Relaxed structures: Mo3Ni

In Mo3Ni, every Ni atom was replaced by Pd or Pt. Each began in the structure of Mo3Ni, and the atoms and the lattice relaxed within its symmetry.

Mo3Pd (Pm-3m), relaxed in PBEsol (VASP):
{"group": "Pm-3m", "cell": {"a": 3.916}, "sites": [["Mo", "3c", 0, 0.5, 0.5], ["Pd", "1a", 0, 0, 0]]}

Mo3Pd (Pm-3m), held on the lattice of Mo3Ni, relaxed in PBEsol (VASP):
{"group": "Pm-3m", "cell": {"a": 3.83}, "sites": [["Mo", "3c", 0, 0.5, 0.5], ["Pd", "1a", 0, 0, 0]]}
